Relaxed structures: Rh2Cu5

Films of Rh2Cu5 were cut with (001), (100) or (110) faces. Each has the bulk's composition, and bare surfaces. Indices refer to the conventional cell of the ordered crystal (C2/c). On the hexagonal axes of the simpler crystal in which Cu and Rh aren't told apart, (001) is of the type {11-23}, (100) is of the type {11-24} and (110) is of the type {31-42}. The in-plane lattice was held at the bulk's, and all atoms relaxed.

Rh2Cu5 (C2/c), relaxed in PBEsol:
{"group": "C2/c", "cell": {"a": 11.397, "b": 4.439, "c": 6.706, "beta": 93.21}, "sites": [["Cu", "4e", 0, 0.3342, 0.75], ["Cu", "8f", 0.1467, 0.3349, 0.4664], ["Cu", "8f", 0.215, 0.1694, 0.8192], ["Rh", "8f", 0.0725, 0.1697, 0.1084]]}

Rh2Cu5 (C2/c), relaxed in r2SCAN+D3(BJ):
{"group": "C2/c", "cell": {"a": 11.378, "b": 4.424, "c": 6.695, "beta": 93.29}, "sites": [["Cu", "4e", 0, 0.3335, 0.75], ["Cu", "8f", 0.1472, 0.3343, 0.4665], ["Cu", "8f", 0.2147, 0.1706, 0.819], ["Rh", "8f", 0.0729, 0.171, 0.1085]]}

The (001) surface of Rh2Cu5 (C2/c), 10.0 Å film, relaxed in r2SCAN:
21
Lattice="4.4556 0 0 -2.2278 5.7239 0 0 0 22.593" pbc="T T F"
Cu 2.932 1.679 6.643
Rh 1.481 4.932 7.022
Cu 0.755 2.533 7.498
Cu 1.48 0.084 7.893
Cu 3 3.403 8.39
Rh 3.714 0.969 8.88
Cu 0.727 4.214 9.377
Cu 1.508 1.881 9.839
Rh -1.479 5.124 10.358
Cu -0.754 2.717 10.837
Cu 2.96 0.286 11.296
Cu 1.473 3.578 11.756
Rh 0.748 1.171 12.234
Cu -0.72 4.414 12.754
Cu 2.955 2.082 13.215
Rh 1.487 5.326 13.713
Cu 0.772 2.892 14.203
Cu 1.48 0.487 14.7
Cu 2.983 3.762 15.095
Rh 3.709 1.363 15.57
Cu 0.704 4.616 15.949

The (001) surface of Rh2Cu5 (C2/c), 10.0 Å film, relaxed in PBEsol:
21
Lattice="4.4372 -0.0001 0 -2.2186 5.6991 0 0 0 22.593" pbc="T T F"
Cu 2.925 1.673 6.663
Rh 1.474 4.911 7.045
Cu 0.752 2.521 7.511
Cu 1.474 0.087 7.91
Cu 2.988 3.391 8.406
Rh 3.698 0.969 8.894
Cu 0.723 4.199 9.387
Cu 1.5 1.873 9.85
Rh -1.476 5.107 10.358
Cu -0.749 2.707 10.838
Cu 2.947 0.284 11.296
Cu 1.47 3.561 11.754
Rh 0.743 1.161 12.235
Cu -0.718 4.395 12.743
Cu 2.942 2.069 13.206
Rh 1.48 5.299 13.698
Cu 0.769 2.877 14.187
Cu 1.474 0.482 14.683
Cu 2.97 3.747 15.081
Rh 3.692 1.357 15.548
Cu 0.706 4.595 15.93

The (001) surface of Rh2Cu5 (C2/c), 10.0 Å film, relaxed in r2SCAN+D3(BJ):
21
Lattice="4.426 0 0 -2.213 5.6876 0 0 0 22.593" pbc="T T F"
Cu 2.915 1.674 6.644
Rh 1.469 4.893 7.015
Cu 0.749 2.511 7.504
Cu 1.468 0.08 7.895
Cu 2.98 3.381 8.401
Rh 3.683 0.959 8.884
Cu 0.727 4.183 9.381
Cu 1.494 1.87 9.848
Rh -1.463 5.092 10.356
Cu -0.752 2.696 10.838
Cu 2.947 0.284 11.296
Cu 1.461 3.56 11.754
Rh 0.75 1.164 12.236
Cu -0.719 4.385 12.745
Cu 2.94 2.073 13.212
Rh 1.47 5.297 13.709
Cu 0.767 2.875 14.192
Cu 1.468 0.488 14.697
Cu 2.962 3.745 15.089
Rh 3.682 1.363 15.578
Cu 0.703 4.582 15.948

The (100) surface of Rh2Cu5 (C2/c), 11.4 Å film, relaxed in r2SCAN:
28
Lattice="4.4556 0 0 0 6.7386 0 0 0 23.5804" pbc="T T F"
Cu 3.002 1.031 6.618
Cu 1.453 4.401 6.618
Cu 3.719 3.349 7.283
Cu 0.737 6.718 7.283
Rh 1.462 2.363 8.059
Rh 2.993 5.732 8.059
Cu 3.742 1.361 8.955
Cu 0.714 4.73 8.955
Rh 1.506 0.357 9.765
Rh 2.949 3.727 9.765
Cu 0.72 2.714 10.607
Cu 3.735 6.083 10.607
Cu 2.984 1.685 11.398
Cu 1.472 5.054 11.398
Cu 0.756 0.713 12.183
Cu 3.7 4.082 12.183
Cu 1.507 3.053 12.974
Cu 2.948 6.422 12.974
Rh 3.734 2.04 13.815
Rh 0.721 5.409 13.815
Cu 1.514 1.037 14.625
Cu 2.942 4.406 14.625
Rh 3.69 0.034 15.522
Rh 0.765 3.404 15.522
Cu 2.965 2.418 16.298
Cu 1.491 5.787 16.298
Cu 0.775 1.366 16.962
Cu 3.681 4.735 16.962

The (100) surface of Rh2Cu5 (C2/c), 11.4 Å film, relaxed in PBEsol:
28
Lattice="4.4372 0.0001 0 0 6.7078 0 0 0 23.5804" pbc="T T F"
Cu 2.987 1.023 6.638
Cu 1.45 4.377 6.638
Cu 3.703 3.333 7.299
Cu 0.734 6.687 7.299
Rh 1.457 2.351 8.08
Rh 2.98 5.705 8.08
Cu 3.726 1.353 8.967
Cu 0.711 4.707 8.967
Rh 1.5 0.351 9.771
Rh 2.937 3.705 9.771
Cu 0.717 2.698 10.61
Cu 3.72 6.052 10.61
Cu 2.968 1.677 11.4
Cu 1.469 5.031 11.4
Cu 0.75 0.71 12.18
Cu 3.687 4.064 12.181
Cu 1.502 3.042 12.97
Cu 2.935 6.396 12.97
Rh 3.719 2.035 13.81
Rh 0.718 5.389 13.81
Cu 1.507 1.034 14.614
Cu 2.93 4.388 14.614
Rh 3.676 0.035 15.5
Rh 0.761 3.389 15.5
Cu 2.952 2.408 16.282
Cu 1.485 5.761 16.282
Cu 0.768 1.363 16.943
Cu 3.669 4.717 16.943

The (100) surface of Rh2Cu5 (C2/c), 11.4 Å film, relaxed in r2SCAN+D3(BJ):
28
Lattice="4.426 0 0 0 6.6951 0 0 0 23.5804" pbc="T T F"
Cu 2.989 1.034 6.619
Cu 1.437 4.381 6.619
Cu 3.69 3.336 7.286
Cu 0.736 6.683 7.286
Rh 1.448 2.352 8.065
Rh 2.977 5.7 8.065
Cu 3.713 1.355 8.965
Cu 0.713 4.702 8.965
Rh 1.492 0.355 9.773
Rh 2.933 3.702 9.773
Cu 0.718 2.697 10.614
Cu 3.708 6.044 10.614
Cu 2.966 1.673 11.399
Cu 1.459 5.021 11.399
Cu 0.753 0.709 12.182
Cu 3.672 4.056 12.182
Cu 1.495 3.033 12.966
Cu 2.931 6.38 12.966
Rh 3.705 2.027 13.807
Rh 0.72 5.375 13.807
Cu 1.5 1.027 14.615
Cu 2.926 4.375 14.615
Rh 3.661 0.029 15.516
Rh 0.764 3.377 15.516
Cu 2.949 2.394 16.294
Cu 1.477 5.741 16.294
Cu 0.776 1.348 16.961
Cu 3.65 4.696 16.961

The (110) surface of Rh2Cu5 (C2/c), 8.3 Å film, relaxed in r2SCAN:
28
Lattice="6.7386 -0.0007 0 -0.3246 6.1336 0 0 0 20.8965" pbc="T T F"
Cu 1.138 3.551 6.688
Rh 0.694 1.053 6.791
Cu 3.053 2.086 7.141
Rh 2.33 5.682 7.35
Cu 5.05 0.494 7.616
Cu 4.362 4.153 7.91
Cu -0.037 5.099 8.244
Cu 6.395 2.646 8.439
Cu 2.026 3.651 8.917
Cu 1.676 1.091 9.096
Rh 4.084 2.11 9.418
Cu 3.347 5.667 9.674
Rh 6.057 0.568 10.003
Cu 5.395 4.181 10.237
Cu 1.019 5.191 10.66
Rh 0.681 2.67 10.894
Cu 3.067 3.705 11.222
Rh 2.654 1.128 11.479
Cu 5.062 2.147 11.801
Cu 4.388 5.721 11.979
Cu 0.343 0.592 12.458
Cu 6.451 4.273 12.653
Cu 2.051 5.219 12.986
Cu 1.688 2.744 13.28
Rh 4.084 3.69 13.546
Cu 3.686 1.152 13.755
Rh 6.044 2.185 14.106
Cu 5.275 5.821 14.208

The (110) surface of Rh2Cu5 (C2/c), 8.3 Å film, relaxed in PBEsol:
28
Lattice="6.7078 0.0002 0 -0.3223 6.1071 0 0 0 20.8965" pbc="T T F"
Cu 1.124 3.535 6.697
Rh 0.692 1.042 6.813
Cu 3.035 2.072 7.152
Rh 2.325 5.651 7.361
Cu 5.026 0.494 7.63
Cu 4.342 4.129 7.915
Cu -0.035 5.076 8.255
Cu 6.361 2.631 8.446
Cu 2.016 3.632 8.922
Cu 1.672 1.082 9.103
Rh 4.06 2.097 9.426
Cu 3.338 5.641 9.677
Rh 6.033 0.57 10.008
Cu 5.371 4.164 10.237
Cu 1.014 5.169 10.659
Rh 0.675 2.656 10.889
Cu 3.048 3.691 11.219
Rh 2.648 1.129 11.471
Cu 5.036 2.143 11.793
Cu 4.37 5.7 11.975
Cu 0.347 0.594 12.45
Cu 6.421 4.257 12.641
Cu 2.044 5.203 12.981
Cu 1.682 2.732 13.266
Rh 4.061 3.682 13.536
Cu 3.673 1.154 13.745
Rh 6.016 2.183 14.084
Cu 5.262 5.797 14.199

The (110) surface of Rh2Cu5 (C2/c), 8.3 Å film, relaxed in r2SCAN+D3(BJ):
28
Lattice="6.6951 -0.0016 0 -0.3233 6.0944 0 0 0 20.8965" pbc="T T F"
Cu 1.115 3.538 6.684
Rh 0.69 1.046 6.778
Cu 3.038 2.089 7.141
Rh 2.329 5.646 7.341
Cu 5.025 0.501 7.621
Cu 4.351 4.13 7.907
Cu -0.029 5.073 8.257
Cu 6.357 2.625 8.441
Cu 2.011 3.632 8.915
Cu 1.667 1.08 9.089
Rh 4.053 2.102 9.421
Cu 3.328 5.627 9.672
Rh 6.016 0.564 10.012
Cu 5.359 4.152 10.237
Cu 1.012 5.159 10.66
Rh 0.678 2.653 10.885
Cu 3.043 3.684 11.225
Rh 2.642 1.115 11.475
Cu 5.027 2.136 11.807
Cu 4.36 5.679 11.982
Cu 0.337 0.592 12.456
Cu 6.4 4.238 12.639
Cu 2.02 5.181 12.99
Cu 1.669 2.715 13.275
Rh 4.042 3.665 13.556
Cu 3.657 1.128 13.756
Rh 6.004 2.171 14.119
Cu 5.256 5.773 14.212
